Relaxed structures: Ge2BiGaTe5

In Ge2BiGaTe5, every Te atom was replaced by S or Se. Each began in the structure of Ge2BiGaTe5, and the atoms and the lattice relaxed within its symmetry.

Ge2BiGaTe5 (P3m1), relaxed in LDA (GPAW):
{"group": "P3m1", "cell": {"a": 4.108, "c": 16.603}, "sites": [["Bi", "1c", "2/3", "1/3", 0.8928], ["Ga", "1b", "1/3", "2/3", 0.1233], ["Ge", "1a", 0, 0, 0.3294], ["Ge", "1a", 0, 0, 0.6596], ["Te", "1a", 0, 0, 0.0185], ["Te", "1b", "1/3", "2/3", 0.4163], ["Te", "1b", "1/3", "2/3", 0.778], ["Te", "1c", "2/3", "1/3", 0.2095], ["Te", "1c", "2/3", "1/3", 0.5725]]}

Ge2BiGaS5 (P3m1), relaxed in r2SCAN+rVV10 (VASP):
{"group": "P3m1", "cell": {"a": 3.669, "c": 17.279}, "sites": [["Bi", "1c", "2/3", "1/3", 0.9027], ["Ga", "1b", "1/3", "2/3", 0.1129], ["Ge", "1a", 0, 0, 0.3371], ["Ge", "1a", 0, 0, 0.6519], ["S", "1a", 0, 0, 0.0206], ["S", "1b", "1/3", "2/3", 0.4097], ["S", "1b", "1/3", "2/3", 0.8083], ["S", "1c", "2/3", "1/3", 0.1772], ["S", "1c", "2/3", "1/3", 0.5797]]}

Ge2BiGaS5 (P3m1), relaxed in rev-vdW-DF2 (VASP) (doubtful: it relaxed to a cell whose proportions differ from the given one's by over 8%):
{"group": "P3m1", "cell": {"a": 3.734, "c": 16.065}, "sites": [["Bi", "1c", "2/3", "1/3", 0.897], ["Ga", "1b", "1/3", "2/3", 0.1209], ["Ge", "1a", 0, 0, 0.3322], ["Ge", "1a", 0, 0, 0.6552], ["S", "1a", 0, 0, 0.0214], ["S", "1b", "1/3", "2/3", 0.4092], ["S", "1b", "1/3", "2/3", 0.7933], ["S", "1c", "2/3", "1/3", 0.1924], ["S", "1c", "2/3", "1/3", 0.5784]]}

Ge2BiGaS5 (P3m1), relaxed in LDA (GPAW) (doubtful: it relaxed to a cell whose proportions differ from the given one's by over 8%):
{"group": "P3m1", "cell": {"a": 3.654, "c": 15.319}, "sites": [["Bi", "1c", "2/3", "1/3", 0.8934], ["Ga", "1b", "1/3", "2/3", 0.1241], ["Ge", "1a", 0, 0, 0.3283], ["Ge", "1a", 0, 0, 0.6572], ["S", "1a", 0, 0, 0.0265], ["S", "1b", "1/3", "2/3", 0.4083], ["S", "1b", "1/3", "2/3", 0.7811], ["S", "1c", "2/3", "1/3", 0.2036], ["S", "1c", "2/3", "1/3", 0.5774]]}

Ge2BiGaSe5 (P3m1), relaxed in r2SCAN+rVV10 (VASP):
{"group": "P3m1", "cell": {"a": 3.873, "c": 16.834}, "sites": [["Bi", "1c", "2/3", "1/3", 0.8977], ["Ga", "1b", "1/3", "2/3", 0.1195], ["Ge", "1a", 0, 0, 0.3299], ["Ge", "1a", 0, 0, 0.6576], ["Se", "1a", 0, 0, 0.0203], ["Se", "1b", "1/3", "2/3", 0.4079], ["Se", "1b", "1/3", "2/3", 0.7949], ["Se", "1c", "2/3", "1/3", 0.1925], ["Se", "1c", "2/3", "1/3", 0.5798]]}

Ge2BiGaSe5 (P3m1), relaxed in LDA (GPAW):
{"group": "P3m1", "cell": {"a": 3.837, "c": 15.84}, "sites": [["Bi", "1c", "2/3", "1/3", 0.8937], ["Ga", "1b", "1/3", "2/3", 0.1236], ["Ge", "1a", 0, 0, 0.3298], ["Ge", "1a", 0, 0, 0.6571], ["Se", "1a", 0, 0, 0.0221], ["Se", "1b", "1/3", "2/3", 0.4127], ["Se", "1b", "1/3", "2/3", 0.7822], ["Se", "1c", "2/3", "1/3", 0.2047], ["Se", "1c", "2/3", "1/3", 0.5741]]}
